Magnetic moments of BaCuMnF7 (C2/c)

The starting structure is that of BaCuInF7 (C2/c), with In replaced by Mn.

Method
VASP relaxed the atoms and the lattice in PBE+U, with PBE PAW potentials (F, Mn_pv, Cu, Ba_sv_GW), a 520 eV cutoff, Gaussian smearing of 0.05 eV, U = 3.9 eV on Mn d and 4×4×4 k-points along the computed cell's own vectors. r2SCAN was run once at that geometry, with no U, from the same starting spins. The spins are collinear and spin–orbit coupling is left out, so no moment has an orbital part. An atom's moment is the part within a sphere round it, so the atoms' moments needn't add up to the cell's. In a test, such moments on V to Ni lay typically 0.2 to 0.4 μB from measured ordered moments. In a test, a search of spin orders like the one below ended with antiparallel spins for three in four known antiferromagnets, and with parallel ones for seven in eight ferromagnets.

Computing times, on virtual CPUs of a shared Intel Xeon server
Method | k-points | Work | Runs | Total CPU time
PBE+U (VASP) | 4×4×4 | 1 cell of 20 atoms, relaxed | 9 | 7.9 h
r2SCAN (VASP) | 4×4×4 | 1 cell of 20 atoms, fixed geometry | 1 | 3.4 h
A total includes any relaxation, mostly from another method's geometry, and further runs for band edges, spin states, other properties or references, whose cells and meshes can differ.

The PBE+U formation energy is against the pure elements, each relaxed by the same method but with no U on Mn. It includes the fitted corrections of Wang et al. (2021) that the Materials Project uses: −0.462 eV for each F and −1.668 eV for each Mn. In a test on known compounds, such values lay typically 0.05 eV per atom from measured enthalpies, and over 0.18 in one case of ten. It doesn't show whether the crystal is stable against other compounds.

Results
Property | Method and value
Net spin moment of the 20-atom cell | PBE+U gives 0.00 μB, r2SCAN gives 0.01 μB
Formation energy | PBE+U gives −2.972 eV/atom
Volume | PBE+U gives 14.41 Å³ per atom

In PBE+U the state given has antiparallel spins that cancel, and a gap at the computed k-points. Its spins started with sizes of 5 μB on Mn and 1 μB on Cu. The crystal was first relaxed from a start with parallel spins, and two other patterns of signs were then tried at that geometry. The lower lay 18 meV per atom of Cu or Mn below the first state, so it was relaxed in its turn and is the one given. The first had parallel spins, with a net moment of 10.00 μB for this cell. An order that wasn't tried may lie lower. The relaxation kept the symmetry of the atoms and their starting spins. Any distortions of under 0.02 Å were then averaged out.

Structure
The crystal is monoclinic (C2/c). Its 20-atom cell in POSCAR format:
BaCuMnF7
1.0
4.6821 -4.6942 0.0662
4.6821 4.6942 0.0662
-4.3024 0 6.4948
F Mn Cu Ba
14 2 2 2
Direct
0.3204 0.0632 0.1623
0.0632 0.3204 0.6623
0.6796 0.9368 0.8377
0.9368 0.6796 0.3377
0.9122 0.0878 0.25
0.0878 0.9122 0.75
0.4971 0.712 0.9905
0.5029 0.288 0.0095
0.712 0.4971 0.4905
0.7117 0.9964 0.4819
0.9964 0.7117 0.9819
0.0036 0.2883 0.0181
0.288 0.5029 0.5095
0.2883 0.0036 0.5181
0 0 0.5
0 0 0
0.5 0 0
0 0.5 0.5
0.6228 0.3772 0.75
0.3772 0.6228 0.25

Spin moments in μB, in the same order of atoms:
PBE+U: 0.06 −0.06 0.06 −0.06 0.00 0.00 0.07 0.07 −0.07 −0.01 0.01 0.01 −0.07 −0.01 3.83 −3.83 0.70 −0.70 0.00 0.00
r2SCAN: 0.04 −0.04 0.04 −0.04 0.00 0.00 0.06 0.06 −0.06 0.00 0.00 0.00 −0.06 0.00 3.73 −3.73 0.75 −0.75 0.00 0.00